Relaxed structures: K2NaCl3

One point defect at a time was put into K2NaCl3: Cl vacancy (next to 3 K and 3 Na); K vacancy; H interstitial. The perfect cell has 24 atoms. Its lattice was held, and the atoms relaxed.

K2NaCl3 (P-3m1), relaxed in PBE (GPAW):
{"group": "P-3m1", "cell": {"a": 4.321, "c": 10.692}, "sites": [["Cl", "1b", 0, 0, 0.5], ["Cl", "2d", "1/3", "2/3", 0.856], ["K", "2d", "1/3", "2/3", 0.3222], ["Na", "1a", 0, 0, 0]]}

A neutral Cl vacancy (next to 3 K and 3 Na) in K2NaCl3 (P-3m1), 24-atom cell, spin-polarized, relaxed in PBE (GPAW):
{"group": "P3m1", "cell": {"a": 8.642, "c": 10.692}, "sites": [["Cl", "1b", "1/3", "2/3", 0.4995], ["Cl", "1c", "2/3", "1/3", 0.8539], ["Cl", "3d", 0.1662, 0.3323, 0.8577], ["Cl", "3d", 0.3333, 0.1666, 0.501], ["Cl", "3d", 0.5002, 0.0003, 0.144], ["K", "1a", 0, 0, 0.6785], ["K", "1c", "2/3", "1/3", 0.3229], ["K", "3d", 0.0014, 0.5007, 0.6774], ["K", "3d", 0.1664, 0.3329, 0.3222], ["Na", "1b", "1/3", "2/3", 0.0012], ["Na", "3d", 0.3408, 0.1704, 0.9976]]}

A neutral K vacancy in K2NaCl3 (P-3m1), 24-atom cell, spin-polarized, relaxed in PBE (GPAW):
{"group": "P3m1", "cell": {"a": 8.642, "c": 10.692}, "sites": [["Cl", "1a", 0, 0, 0.1456], ["Cl", "1b", "1/3", "2/3", 0.5014], ["Cl", "1c", "2/3", "1/3", 0.8594], ["Cl", "3d", 0.0031, 0.5016, 0.1427], ["Cl", "3d", 0.171, 0.3419, 0.8638], ["Cl", "3d", 0.3464, 0.1732, 0.4944], ["K", "1c", "2/3", "1/3", 0.312], ["K", "3d", 0.1657, 0.3314, 0.3271], ["K", "3d", 0.5001, 0.0003, 0.6791], ["Na", "1b", "1/3", "2/3", 0.0026], ["Na", "3d", 0.3248, 0.1624, 0.9934]]}

A neutral H interstitial in K2NaCl3 (P-3m1), 24-atom cell, spin-polarized, relaxed in PBE (GPAW):
{"group": "P3m1", "cell": {"a": 8.642, "c": 10.692}, "sites": [["Cl", "1a", 0, 0, 0.8604], ["Cl", "1b", "1/3", "2/3", 0.1437], ["Cl", "1c", "2/3", "1/3", 0.5001], ["Cl", "3d", 0.1693, 0.3385, 0.4988], ["Cl", "3d", 0.3338, 0.1669, 0.1443], ["Cl", "3d", 0.5001, 0.0001, 0.8569], ["H", "1a", 0, 0, 0.5794], ["K", "1a", 0, 0, 0.3209], ["K", "1b", "1/3", "2/3", 0.6798], ["K", "3d", 0.3349, 0.1674, 0.6791], ["K", "3d", 0.5003, 0.0006, 0.3214], ["Na", "1c", "2/3", "1/3", 0.0007], ["Na", "3d", 0.1667, 0.3333, 0.0007]]}
